Relaxed structures: NiAs2O6

In NiAs2O6, every As atom was replaced by P or Sb. Each began in the structure of NiAs2O6, and the atoms and the lattice relaxed within its symmetry.

NiAs2O6 (P-31m), spin-polarized, relaxed in LDA (CP2K):
{"group": "P-31m", "cell": {"a": 4.765, "c": 4.301}, "sites": [["As", "2d", "1/3", "2/3", 0.5], ["Ni", "1a", 0, 0, 0], ["O", "6k", 0, 0.358, 0.2641]]}

NiP2O6 (P-31m), spin-polarized, not the ground state, relaxed in PBEsol (VASP):
{"group": "P-31m", "cell": {"a": 4.484, "c": 4.358}, "sites": [["Ni", "1a", 0, 0, 0], ["O", "6k", 0, 0.3699, 0.2841], ["P", "2d", "1/3", "2/3", 0.5]]}

NiP2O6 (P-31m), spin-polarized, not the ground state, relaxed in LDA (CP2K):
{"group": "P-31m", "cell": {"a": 4.454, "c": 4.275}, "sites": [["Ni", "1a", 0, 0, 0], ["O", "6k", 0, 0.3694, 0.2816], ["P", "2d", "1/3", "2/3", 0.5]]}

NiSb2O6 (P-31m), spin-polarized, relaxed in r2SCAN+rVV10 (VASP):
{"group": "P-31m", "cell": {"a": 5.165, "c": 4.382}, "sites": [["Ni", "1a", 0, 0, 0], ["O", "6k", 0, 0.3476, 0.2583], ["Sb", "2d", "1/3", "2/3", 0.5]]}

NiSb2O6 (P-31m), spin-polarized, relaxed in LDA (CP2K):
{"group": "P-31m", "cell": {"a": 5.192, "c": 4.262}, "sites": [["Ni", "1a", 0, 0, 0], ["O", "6k", 0, 0.3426, 0.2489], ["Sb", "2d", "1/3", "2/3", 0.5]]}

NiSb2O6 (P-31m), held on the lattice of NiAs2O6, spin-polarized, relaxed in PBEsol (VASP):
{"group": "P-31m", "cell": {"a": 4.801, "c": 4.387}, "sites": [["Ni", "1a", 0, 0, 0], ["O", "6k", 0, 0.3389, 0.2444], ["Sb", "2d", "1/3", "2/3", 0.5]]}

NiSb2O6 (P-31m), held on the lattice of NiAs2O6, spin-polarized, relaxed in LDA (CP2K):
{"group": "P-31m", "cell": {"a": 4.766, "c": 4.3}, "sites": [["Ni", "1a", 0, 0, 0], ["O", "6k", 0, 0.3378, 0.2389], ["Sb", "2d", "1/3", "2/3", 0.5]]}
